Hf6ScGaN (F-43m)

Hf6ScGaN was built from Hf6In2N (Fm-3m) by replacing 50% of the In by Ga in an ordered pattern, then replacing In by Sc.

r2SCAN: meta-GGA DFT (VASP), gave the structure
HSE06: hybrid DFT (VASP), at the r2SCAN geometry
PBEsol: plane-wave DFT (VASP), relaxed for itself
PET-OMat-S: machine-learned potential, relaxed for itself

Computing times, on virtual CPUs of a shared Intel Xeon server
Method | k-points | One run
r2SCAN (VASP) | 6×6×6 | 4.8 min on 1 CPU
PBEsol (VASP) | 6×6×6 | 2.3 min on 1 CPU
LAK (VASP) | 6×6×6 | 7.2 min on 1 CPU
MVS (VASP) | 6×6×6 | 9 min on 1 CPU
HSE06 (VASP) | 6×6×6 | 21 min on 16 CPUs
PET-OMat-S | n/a | under 1 s on 1 CPU
One run is the wall time to compute the 9-atom cell from scratch, at fixed geometry with those k-points, plus any analysis of its bands, orbitals and charges, which differs between methods. HSE06 (VASP) takes its exact exchange from every second k-point along each axis.

HSE06 tends to make a metal's bands too wide and its moments too large, so a GGA is often nearer to measurement. The density of states is a broadened average over interpolated bands, and can be 20% or more from the value at the Fermi level itself.

data_Hf6ScGaN
_symmetry_space_group_name_H-M 'F-43m'
_symmetry_Int_Tables_number 216
_cell_length_a 8.846
_cell_length_b 8.846
_cell_length_c 8.846
_cell_angle_alpha 90
_cell_angle_beta 90
_cell_angle_gamma 90
loop_
_atom_site_label
_atom_site_fract_x
_atom_site_fract_y
_atom_site_fract_z
N1 0 0 0
Ga1 0.25 0.25 0.75
Sc1 0.25 0.25 0.25
Hf1 0 0 0.2537

Property | r2SCAN | HSE06 | PBEsol | PET-OMat-S
Formation energy (eV/atom) | −0.462 | n/a | −0.481 | −0.455
Volume per atom (Å³) | 19.23 | n/a | 18.76 | 19.49
Bulk modulus (GPa) | n/a | n/a | n/a | 118
Density of states at E_F (states/eV per atom) | 1.07 | 0.91 | 1.07 | n/a

It has no band gap in r2SCAN, and the states at the Fermi level are mainly Hf d. It has none in HSE06 either.

At 0 K, PET-OMat-S finds no imaginary vibration in a supercell of 72 atoms.